Relaxed structures from a DFT study of interstitial Pd in NbO2 (I41/a)

They can include metastable forms and reference structures, such as a clean host or a free molecule. Learned potentials proposed many of the starting structures, and made any amorphous part.

A periodic cell (Nb32O64Pd, charge +1, net moment 1 μB), relaxed in HSE06:
97
Lattice="-6.8629 -6.8629 -2.9952 -6.8629 6.8629 -2.9952 0 0 -11.981" pbc="T T T"
O -12.058 0.138 -16.515
O -10.667 -1.686 -14.953
O -10.207 1.69 -14.969
O -7.026 1.806 -15.033
Nb -8.726 4.822 -14.966
Nb -8.751 -1.703 -14.841
Nb -5.142 -1.621 -13.682
Nb -8.601 1.903 -13.746
O -8.503 -3.25 -13.584
O -8.503 -0.156 -13.592
Nb -5.17 4.987 -13.626
O -5.186 -3.638 -13.505
O -5.16 0.318 -13.492
O -12.161 0.456 -13.494
O -5.141 3.058 -13.425
Nb -12.026 -1.5 -13.282
O -8.546 3.829 -13.289
Nb -8.31 -1.73 -12.28
Nb -5.338 -5.191 -12.225
O -10.525 -2.139 -12.061
O -7.261 -5.121 -11.981
O -3.724 -1.786 -12.018
O -6.456 -1.71 -12.003
O -7.231 1.7 -12.022
O -3.258 1.681 -12.005
O -6.507 5.19 -11.98
O -9.99 1.933 -11.944
Nb -5.337 1.699 -11.796
Nb -8.426 5.223 -11.733
Pd -10.272 -0.218 -11.546
O -5.168 -3.776 -10.707
O -8.56 -3.001 -10.677
O -1.695 -0.388 -10.58
Nb -1.723 1.519 -10.62
O -5.181 0.166 -10.474
O -5.243 3.229 -10.509
O -12.164 0.436 -10.417
O -8.494 3.678 -10.44
Nb -8.613 -4.941 -10.259
O -8.413 -0.34 -10.319
Nb -8.552 1.615 -10.302
Nb -5.118 -1.851 -10.25
Nb -5.017 1.712 -9.193
Nb -5.092 -4.759 -9.028
Nb -8.686 -1.995 -8.983
O -10.629 -1.775 -8.994
O -3.533 -1.658 -9.001
O -10.076 1.656 -8.956
O -3.102 1.721 -8.972
O -7.026 -4.915 -8.921
O -6.717 -1.863 -8.936
O -7.047 1.699 -8.877
O -6.672 5.159 -8.908
Nb -8.628 -4.939 -7.688
Nb -5.11 -1.851 -7.689
Nb -8.585 1.918 -7.635
Nb -5.161 4.957 -7.641
O -8.583 -0.355 -7.477
O -12.03 0.237 -7.501
O -5.176 0.277 -7.5
O -5.208 3.04 -7.495
O -8.581 3.806 -7.49
O -1.66 -0.102 -7.404
O -5.122 -3.792 -7.257
O -8.623 -3.013 -7.243
Nb -1.864 -1.658 -6.154
O -10.512 -1.718 -5.967
O -6.532 -1.696 -5.994
O -3.766 -1.706 -5.966
Nb -8.418 -1.439 -5.969
Nb -5.306 1.529 -6.046
O -9.983 1.709 -6.034
O -7.237 1.695 -5.979
O -3.337 1.734 -5.967
O -6.52 5.162 -6.009
Nb -5.344 -5.325 -5.923
O -7.247 -5.137 -5.95
Nb -11.896 1.684 -5.844
O -8.601 3.843 -4.741
O -5.188 0.261 -4.557
O -5.181 3.098 -4.617
O -5.17 -3.776 -4.505
O -8.588 -3.076 -4.481
O -8.6 -0.266 -4.478
O -1.699 -0.23 -4.51
Nb -5.146 -1.855 -4.35
Nb -8.615 -4.976 -4.312
Nb -8.633 1.909 -4.3
Nb -5.133 5.022 -4.319
O -7.069 -5.196 -3.087
O -6.661 -1.688 -3.073
O -3.627 -1.664 -3.051
Nb -1.554 -1.429 -3.03
Nb -5.031 1.703 -3.036
O -3.112 1.724 -2.987
O -6.676 5.057 -3.036
O -1.71 -0.351 -1.519

A periodic cell (Nb32O64Pd, charge +3, net moment 1 μB), relaxed in HSE06:
97
Lattice="-6.8629 -6.8629 -2.9952 -6.8629 6.8629 -2.9952 0 0 -11.981" pbc="T T T"
O -12.023 0.166 -16.438
O -10.623 -1.706 -14.981
O -10.112 1.708 -14.962
O -7.08 1.739 -14.936
O -6.698 5.117 -14.885
Nb -8.723 -1.682 -14.822
Nb -5.149 -1.585 -13.696
Nb -8.606 1.884 -13.678
Nb -5.142 4.962 -13.618
O -5.137 -3.639 -13.456
O -8.526 -3.223 -13.493
O -12.005 0.312 -13.481
O -8.656 3.792 -13.465
O -8.538 -0.165 -13.438
O -5.184 0.324 -13.423
O -5.146 3.062 -13.425
Nb -12.004 -1.582 -13.294
Nb -8.468 -1.72 -12.186
Nb -1.812 -1.723 -12.187
Nb -5.308 -5.175 -12.146
O -7.212 -5.146 -11.962
O -6.486 -1.78 -12.021
O -3.759 -1.781 -12.031
O -3.234 1.778 -11.992
O -7.277 1.867 -12.007
O -6.543 5.144 -11.963
O -10.472 -1.748 -11.944
O -9.945 1.693 -11.935
Nb -8.432 5.174 -11.857
Nb -11.932 1.65 -11.757
Nb -5.268 1.682 -11.767
Nb -1.693 1.587 -10.67
O -8.546 -3.076 -10.514
Nb -5.079 -1.989 -10.508
O -8.719 -0.349 -10.47
O -1.753 -0.318 -10.501
Nb -8.569 1.656 -10.503
O -5.155 3.249 -10.533
O -8.661 3.687 -10.495
O -5.099 -3.859 -10.423
O -11.913 0.16 -10.354
O -4.738 0.219 -10.446
Nb -8.571 -4.986 -10.32
Pd -6.671 -0.063 -9.874
Nb -4.926 1.797 -9.1
O -7.046 -5.173 -9.008
O -9.882 1.713 -8.986
O -3.051 1.839 -9.036
O -10.643 -1.807 -8.918
O -3.73 -1.774 -8.928
O -7.332 1.93 -8.937
O -6.693 5.168 -8.945
O -6.563 -2.017 -8.842
Nb -8.776 -1.79 -8.819
Nb -5.157 5.015 -7.65
Nb -5.128 -1.571 -7.582
O -1.786 -0.149 -7.591
O -8.524 -0.231 -7.535
O -11.982 0.315 -7.478
O -5.176 0.372 -7.511
O -5.159 3.098 -7.45
O -8.633 3.816 -7.513
O -5.055 -3.692 -7.439
O -8.596 -3.272 -7.367
Nb -8.644 1.934 -7.433
Nb -12.041 -1.594 -7.29
Nb -8.464 -1.703 -6.159
Nb -1.827 -1.64 -6.189
Nb -5.312 -5.165 -6.1
O -7.233 1.725 -6.06
O -7.189 -5.164 -6.006
O -10.496 -1.726 -5.963
O -6.492 -1.731 -6.037
O -3.796 -1.677 -6.043
O -9.985 1.71 -6.026
O -3.269 1.728 -6.049
O -6.527 5.162 -6.009
Nb -11.982 1.695 -5.791
Nb -5.241 1.719 -5.794
Nb -8.433 5.181 -5.835
Nb -1.739 1.603 -4.679
O -8.583 3.615 -4.582
O -5.093 -3.789 -4.512
O -8.577 -3.07 -4.509
O -8.583 -0.313 -4.54
O -1.735 -0.303 -4.488
O -5.193 0.188 -4.523
O -5.215 3.231 -4.501
Nb -8.615 -4.974 -4.356
Nb -5.146 -1.872 -4.342
Nb -8.59 1.592 -4.326
O -7.054 -5.13 -3.106
O -6.676 -1.727 -3.059
O -3.626 -1.699 -3.052
Nb -5.024 1.699 -3.138
O -3.125 1.697 -2.982
O -1.728 -0.173 -1.519

A periodic cell (Nb32O64Pd, charge +4), relaxed in DD-RSH-CAM:
97
Lattice="-6.8629 -6.8629 -2.9952 -6.8629 6.8629 -2.9952 0 0 -11.981" pbc="T T T"
Nb -11.974 -1.584 -16.687
O -12.022 0.384 -16.27
Nb -8.712 -1.685 -15.128
O -7.075 -5.242 -14.978
Nb -8.66 4.772 -14.966
O -10.626 -1.659 -14.909
O -10.146 1.729 -14.934
Nb -5.07 -1.851 -13.712
Nb -8.524 1.824 -13.696
O -5.144 -3.843 -13.477
O -8.464 -3.1 -13.507
O -8.36 -0.365 -13.51
O -5.092 0.159 -13.455
O -12.218 0.406 -13.535
O -5.068 3.226 -13.494
Nb -12.06 -1.619 -13.367
O -8.559 3.765 -13.284
Nb -5.279 1.709 -12.186
Nb -8.21 -1.918 -12.132
O -7.236 -5.036 -12.019
O -10.653 -2.257 -12.037
O -6.381 -1.752 -11.98
O -3.694 -1.814 -11.986
Pd -10.177 -0.358 -12.02
O -7.166 1.703 -11.959
O -9.991 1.763 -12.01
O -6.513 5.171 -12.044
O -3.22 1.711 -11.882
Nb -5.282 -4.999 -11.829
Nb -8.396 5.166 -11.762
Nb -12.007 -1.702 -10.656
Nb -1.698 1.45 -10.622
O -5.153 -3.661 -10.456
O -8.508 -2.98 -10.518
O -1.707 -0.409 -10.517
O -5.246 3.082 -10.478
O -8.552 3.645 -10.481
O -8.419 -0.337 -10.367
O -12.207 0.293 -10.404
O -5.117 0.384 -10.405
Nb -8.596 -5.035 -10.314
Nb -5.06 -1.563 -10.302
Nb -8.546 1.667 -10.29
O -7.073 -5.004 -9.06
O -10.583 -1.677 -9.049
O -6.576 -1.682 -9.001
O -3.582 -1.652 -9.002
O -10.09 1.694 -8.967
O -3.076 1.749 -8.989
Nb -4.989 1.902 -9.034
O -7.073 1.707 -8.931
O -6.664 5.058 -8.914
Nb -5.099 -5.043 -8.794
Nb -8.69 -1.592 -8.845
O -12.012 0.375 -7.655
Nb -8.575 -5.058 -7.614
O -8.509 -3.075 -7.57
Nb -5.107 -1.504 -7.639
Nb -8.595 1.866 -7.628
O -8.559 -0.272 -7.526
O -1.676 -0.121 -7.495
O -5.099 0.443 -7.465
O -5.194 3.029 -7.487
O -8.592 3.8 -7.478
O -5.103 -3.533 -7.429
Nb -11.977 -1.588 -7.271
Nb -5.327 -5.062 -6.157
Nb -1.843 -1.675 -6.15
O -10.372 -1.707 -6.075
Nb -8.387 5.307 -6.067
O -6.504 -1.663 -6.031
O -3.738 -1.67 -5.96
Nb -11.871 1.369 -5.974
O -10.006 1.654 -5.993
O -7.209 1.759 -6.009
O -3.206 1.828 -5.996
O -6.521 5.14 -5.982
O -7.244 -5.11 -5.939
Nb -8.434 -1.695 -5.766
Nb -5.323 1.734 -5.788
O -8.609 3.807 -4.721
O -5.147 0.336 -4.55
O -5.15 -3.802 -4.454
O -8.575 -3.239 -4.455
O -1.639 -0.252 -4.523
O -5.12 3.13 -4.513
Nb -5.149 -1.907 -4.378
O -8.56 -0.183 -4.439
Nb -8.585 1.856 -4.267
O -3.628 -1.697 -3.084
O -6.963 1.748 -3.073
O -6.611 -1.749 -2.991
O -3.054 1.693 -3.042
O -6.693 5.081 -3.02
Nb -5.013 1.698 -2.818
O -1.731 -0.398 -1.547
Nb -1.744 1.64 -1.32

A periodic cell (Nb32O64Pd, charge +2), relaxed in DD-RSH-CAM:
97
Lattice="-6.8629 -6.8629 -2.9952 -6.8629 6.8629 -2.9952 0 0 -11.981" pbc="T T T"
O -11.941 0.28 -16.448
O -7.26 -5.068 -15.071
Nb -8.818 4.718 -15.052
O -10.642 -1.683 -14.991
O -7.017 1.744 -14.969
O -10.181 1.765 -14.989
Nb -8.75 -1.683 -14.828
Pd -7.034 6.491 -14.639
Nb -5.174 -1.556 -13.679
Nb -8.612 1.901 -13.744
Nb -5.143 4.945 -13.593
O -5.171 -3.607 -13.451
O -8.667 -3.184 -13.452
O -8.588 -0.141 -13.521
O -12.034 0.37 -13.497
O -5.043 3.047 -13.453
O -5.109 0.328 -13.448
Nb -12.048 -1.559 -13.292
O -8.665 3.837 -13.322
Nb -8.439 -1.643 -12.204
O -3.028 1.689 -12.17
Nb -5.385 -5.112 -12.135
O -7.307 -5.11 -12.007
O -3.786 -1.802 -12.002
O -6.562 -1.711 -11.991
O -7.169 1.712 -11.972
O -6.558 5.211 -12.01
O -10.509 -1.66 -11.95
O -9.897 1.714 -11.914
Nb -11.883 1.725 -11.824
Nb -4.986 1.716 -11.764
Nb -8.48 5.216 -11.739
O -8.584 -3 -10.637
Nb -8.405 1.543 -10.601
O -5.16 -3.772 -10.492
O -8.567 -0.352 -10.473
O -5.184 0.126 -10.52
O -5.163 3.32 -10.529
O -8.563 3.654 -10.482
O -11.991 0.217 -10.408
Nb -2.134 1.662 -10.407
Nb -5.182 -1.831 -10.291
O -1.988 -0.194 -10.283
Nb -8.564 -4.957 -10.219
Nb -5.045 1.736 -9.202
Nb -11.859 1.721 -9.136
O -6.981 -5.074 -8.951
Nb -8.735 -2.013 -8.967
O -3.661 -1.72 -8.985
O -9.888 1.701 -8.976
O -7.292 1.681 -8.989
O -10.597 -1.752 -8.949
O -6.711 -1.758 -8.946
O -6.693 5.195 -8.92
O -3.141 1.827 -8.743
Nb -8.564 -4.954 -7.691
Nb -5.159 5.028 -7.658
Nb -5.174 -1.56 -7.643
O -5.202 0.346 -7.525
O -11.946 0.389 -7.539
O -5.219 3.13 -7.494
O -8.585 3.748 -7.492
O -5.109 -3.626 -7.426
O -8.609 -0.324 -7.41
O -1.713 -0.152 -7.425
Nb -8.609 1.61 -7.407
O -8.575 -3.008 -7.273
Nb -12.032 -1.587 -7.267
Nb -8.428 5.254 -6.256
Nb -1.897 -1.711 -6.157
O -10.007 1.741 -6.053
O -7.253 1.73 -6.053
O -7.123 -5.142 -5.999
O -10.507 -1.706 -5.982
O -6.579 -1.677 -6.017
O -3.793 -1.691 -5.971
O -3.287 1.735 -6.005
O -6.558 5.184 -5.952
Nb -5.203 1.724 -5.854
Nb -8.452 -1.617 -5.749
O -8.68 3.805 -4.767
Nb -8.484 -5.223 -4.692
O -1.719 -0.229 -4.553
O -5.183 0.194 -4.572
O -5.161 -3.758 -4.535
O -8.572 -3.115 -4.537
O -8.578 -0.215 -4.452
O -5.096 3.213 -4.537
Nb -5.169 -1.822 -4.329
Nb -8.627 1.879 -4.287
Nb -5.102 1.696 -3.169
O -6.708 -1.711 -3.055
O -3.662 -1.698 -3.025
O -3.064 1.731 -2.988
O -6.65 4.576 -3.018
Nb -5.177 -5.086 -2.855
O -1.796 -0.349 -1.708

A periodic cell (Nb32O64Pd), relaxed in DD-RSH-CAM:
97
Lattice="-6.8629 -6.8629 -2.9952 -6.8629 6.8629 -2.9952 0 0 -11.981" pbc="T T T"
O -12.007 0.166 -16.487
O -7.069 -5.147 -15.047
O -10.107 1.702 -14.967
O -7.06 1.745 -14.961
O -10.635 -1.7 -14.926
Nb -8.724 -1.717 -14.819
Nb -5.128 -1.58 -13.657
Nb -8.58 1.899 -13.673
Nb -5.156 4.973 -13.621
O -5.139 -3.642 -13.473
O -8.509 -3.255 -13.511
O -8.521 -0.199 -13.501
O -5.151 0.32 -13.515
O -12.128 0.441 -13.51
O -5.144 3.07 -13.481
O -8.559 3.782 -13.496
Nb -12.025 -1.528 -13.262
Nb -5.336 -5.187 -12.201
Nb -8.35 -1.757 -12.184
Nb -1.861 -1.704 -12.17
O -7.24 -5.123 -12.005
O -10.525 -2.161 -12.023
O -6.483 -1.739 -12.007
O -3.741 -1.714 -11.974
O -7.228 1.717 -12.029
O -3.269 1.719 -12.008
O -10.026 1.943 -11.966
O -6.5 5.172 -11.989
Nb -5.325 1.713 -11.811
Nb -8.431 5.185 -11.806
Pd -10.348 -0.228 -11.528
O -5.16 -3.778 -10.692
Nb -1.731 1.571 -10.666
O -8.572 -3.072 -10.5
O -1.683 -0.323 -10.509
O -5.188 0.178 -10.495
O -5.241 3.226 -10.501
O -8.485 3.661 -10.494
Nb -8.612 -4.974 -10.351
O -8.401 -0.284 -10.41
O -12.178 0.541 -10.434
Nb -5.126 -1.84 -10.262
Nb -8.557 1.648 -10.295
Nb -5.032 1.689 -9.183
O -7.089 -4.991 -8.972
Nb -5.105 -4.711 -8.997
O -6.722 -1.764 -9
O -10.654 -1.683 -9.005
O -3.534 -1.687 -9.034
O -10.09 1.702 -8.977
O -3.106 1.719 -9.002
O -7.06 1.724 -8.906
O -6.673 5.159 -8.887
Nb -8.673 -1.701 -8.792
Nb -5.12 -1.715 -7.691
Nb -8.595 1.877 -7.655
Nb -5.17 4.905 -7.601
O -1.655 -0.149 -7.504
O -12.04 0.309 -7.506
O -5.152 0.266 -7.522
O -5.203 3.03 -7.51
O -8.587 3.777 -7.471
O -8.648 -3.231 -7.42
O -8.618 -0.19 -7.439
O -5.163 -3.719 -7.265
Nb -12.001 -1.709 -7.298
Nb -1.842 -1.676 -6.166
Nb -8.423 -1.703 -6.146
O -3.276 1.742 -6.065
O -7.264 -5.105 -5.977
O -6.538 -1.724 -5.972
O -3.734 -1.726 -5.976
O -9.974 1.722 -5.989
O -7.223 1.698 -6.001
O -6.517 5.174 -6.011
Nb -5.375 -5.238 -5.949
O -10.502 -1.706 -5.945
Nb -5.318 1.638 -5.885
Nb -11.883 1.707 -5.823
Nb -8.443 5.162 -5.835
Nb -1.773 1.61 -4.693
O -5.176 3.218 -4.612
O -5.16 -3.78 -4.492
O -8.606 -3.085 -4.499
O -8.572 -0.319 -4.481
O -1.727 -0.282 -4.48
O -5.166 0.166 -4.545
O -8.56 3.631 -4.544
Nb -8.619 -4.995 -4.323
Nb -5.139 -1.841 -4.331
Nb -8.601 1.587 -4.333
Nb -5.032 1.704 -3.188
O -3.613 -1.716 -3.055
O -6.648 -1.732 -3.026
O -3.147 1.72 -2.995
O -6.664 5.135 -2.96
O -1.713 -0.175 -1.552

A periodic cell (Nb32O64Pd, charge +1, net moment 1 μB), relaxed in DD-RSH-CAM:
97
Lattice="-6.8629 -6.8629 -2.9952 -6.8629 6.8629 -2.9952 0 0 -11.981" pbc="T T T"
O -12.06 0.149 -16.513
O -10.661 -1.683 -14.959
O -10.212 1.693 -15.015
O -7.045 1.809 -15.044
Nb -8.724 4.841 -14.962
Nb -8.755 -1.712 -14.853
Nb -8.624 1.895 -13.777
Nb -5.139 -1.601 -13.678
O -8.512 -3.25 -13.595
O -8.519 -0.175 -13.61
Nb -5.169 4.982 -13.634
O -5.192 -3.656 -13.516
O -5.175 0.305 -13.471
O -12.141 0.444 -13.506
O -5.164 3.072 -13.379
Nb -12.034 -1.516 -13.292
O -8.545 3.824 -13.311
Nb -8.304 -1.741 -12.289
Nb -5.341 -5.189 -12.224
O -7.273 1.691 -12.151
O -7.275 -5.125 -11.975
O -10.545 -2.096 -12.044
O -3.717 -1.802 -12.034
O -6.46 -1.73 -12.02
O -3.281 1.674 -11.952
O -9.96 1.941 -11.972
O -6.515 5.203 -11.991
Nb -5.348 1.704 -11.733
Nb -8.424 5.205 -11.738
Pd -10.214 -0.181 -11.509
O -5.163 -3.79 -10.698
O -8.569 -3.001 -10.681
O -1.698 -0.386 -10.584
Nb -1.766 1.52 -10.578
O -5.165 0.116 -10.453
Nb -8.3 1.604 -10.451
O -5.268 3.278 -10.503
O -12.135 0.409 -10.355
O -8.454 3.666 -10.403
Nb -8.63 -4.948 -10.284
O -8.323 -0.312 -10.314
Nb -5.111 -1.848 -10.243
Nb -5.156 1.713 -9.193
Nb -5.067 -4.794 -9.037
Nb -8.672 -1.998 -8.985
O -10.604 -1.78 -8.989
O -3.528 -1.696 -8.99
O -3.159 1.731 -9.022
O -7.026 -4.939 -8.938
O -6.702 -1.895 -8.925
O -9.887 1.678 -8.931
O -6.669 5.178 -8.881
O -7.154 1.732 -8.729
Nb -8.628 -4.956 -7.712
Nb -5.098 -1.883 -7.684
Nb -5.157 5.02 -7.632
O -8.577 -0.389 -7.458
O -11.997 0.246 -7.518
O -5.191 0.255 -7.496
Nb -8.671 1.962 -7.529
O -5.21 3.077 -7.46
O -8.602 3.83 -7.467
O -1.68 -0.111 -7.428
O -5.079 -3.83 -7.266
O -8.615 -3.032 -7.268
Nb -1.85 -1.653 -6.167
Nb -5.294 1.548 -6.113
O -10.513 -1.728 -5.969
O -6.529 -1.72 -5.995
O -3.749 -1.709 -5.972
Nb -8.419 -1.461 -5.974
O -9.987 1.711 -6.045
O -7.248 1.691 -5.985
O -3.34 1.727 -5.966
O -6.533 5.174 -5.997
Nb -5.374 -5.292 -5.899
O -7.236 -5.146 -5.931
Nb -11.992 1.685 -5.857
O -8.597 3.859 -4.734
O -5.189 0.303 -4.579
O -5.181 3.09 -4.615
O -5.145 -3.754 -4.515
O -8.602 -3.104 -4.475
O -8.591 -0.288 -4.495
O -1.699 -0.233 -4.506
Nb -5.14 -1.795 -4.361
Nb -8.66 -4.983 -4.299
Nb -8.63 1.915 -4.327
Nb -5.128 4.999 -4.325
O -7.092 -5.199 -3.105
O -6.65 -1.704 -3.082
O -3.63 -1.659 -3.049
Nb -1.559 -1.411 -3.017
Nb -5.046 1.721 -3.003
O -3.125 1.726 -2.983
O -6.668 5.068 -3.047
O -1.722 -0.34 -1.508

A periodic cell (Nb32O64Pd, charge +3, net moment 1 μB), relaxed in DD-RSH-CAM:
97
Lattice="-6.8629 -6.8629 -2.9952 -6.8629 6.8629 -2.9952 0 0 -11.981" pbc="T T T"
O -12.023 0.172 -16.439
O -10.618 -1.704 -14.983
O -10.103 1.713 -14.954
O -7.087 1.739 -14.936
O -6.693 5.115 -14.88
Nb -8.722 -1.686 -14.823
Nb -5.149 -1.582 -13.693
Nb -8.601 1.878 -13.674
Nb -5.143 4.969 -13.615
O -5.14 -3.642 -13.457
O -8.531 -3.22 -13.491
O -12.003 0.308 -13.484
O -8.66 3.785 -13.461
O -8.546 -0.171 -13.437
O -5.181 0.325 -13.428
O -5.146 3.071 -13.428
Nb -12.003 -1.583 -13.295
Nb -8.473 -1.722 -12.187
Nb -1.808 -1.723 -12.186
Nb -5.299 -5.175 -12.147
O -7.201 -5.146 -11.96
O -6.495 -1.77 -12.029
O -3.75 -1.778 -12.042
O -3.222 1.777 -11.991
O -7.277 1.853 -11.996
O -6.55 5.142 -11.958
O -10.478 -1.748 -11.941
O -9.949 1.691 -11.927
Nb -8.432 5.171 -11.858
Nb -11.938 1.645 -11.758
Nb -5.262 1.691 -11.774
Nb -1.684 1.585 -10.668
O -8.538 -3.08 -10.512
Nb -5.079 -1.995 -10.527
O -8.722 -0.35 -10.471
O -1.75 -0.314 -10.498
O -4.741 0.234 -10.458
Nb -8.585 1.649 -10.499
O -5.144 3.246 -10.535
O -8.662 3.69 -10.498
O -5.1 -3.857 -10.42
Nb -8.564 -4.99 -10.322
O -11.916 0.164 -10.347
Pd -6.671 -0.06 -9.873
Nb -4.909 1.796 -9.103
O -7.05 -5.176 -9.004
O -9.878 1.71 -8.982
O -3.043 1.832 -9.038
O -10.637 -1.806 -8.913
O -3.753 -1.759 -8.905
O -7.355 1.928 -8.94
O -6.69 5.165 -8.947
O -6.539 -2 -8.813
Nb -8.779 -1.793 -8.822
Nb -5.159 5.02 -7.65
Nb -5.125 -1.57 -7.561
O -1.78 -0.158 -7.589
O -8.526 -0.246 -7.531
O -11.993 0.308 -7.478
O -5.174 0.374 -7.516
O -5.155 3.102 -7.458
O -8.632 3.813 -7.507
O -5.056 -3.708 -7.437
O -8.593 -3.268 -7.363
Nb -8.633 1.935 -7.431
Nb -12.046 -1.597 -7.294
Nb -8.474 -1.706 -6.155
Nb -1.819 -1.645 -6.187
Nb -5.319 -5.167 -6.098
O -7.229 1.725 -6.063
O -3.263 1.73 -6.056
O -7.189 -5.165 -6.007
O -10.505 -1.728 -5.965
O -6.496 -1.729 -6.035
O -3.794 -1.681 -6.044
O -9.99 1.714 -6.035
O -6.533 5.162 -6.012
Nb -11.981 1.697 -5.796
Nb -5.232 1.721 -5.803
Nb -8.437 5.181 -5.838
Nb -1.741 1.606 -4.676
O -8.58 3.619 -4.586
O -5.103 -3.782 -4.517
O -8.578 -3.076 -4.509
O -8.587 -0.308 -4.543
O -1.737 -0.299 -4.491
O -5.191 0.196 -4.531
O -5.216 3.227 -4.508
Nb -8.613 -4.98 -4.358
Nb -5.149 -1.867 -4.338
Nb -8.593 1.595 -4.334
O -7.056 -5.129 -3.109
O -6.673 -1.721 -3.057
O -3.632 -1.697 -3.052
Nb -5.025 1.702 -3.139
O -3.132 1.701 -2.982
O -1.726 -0.178 -1.522
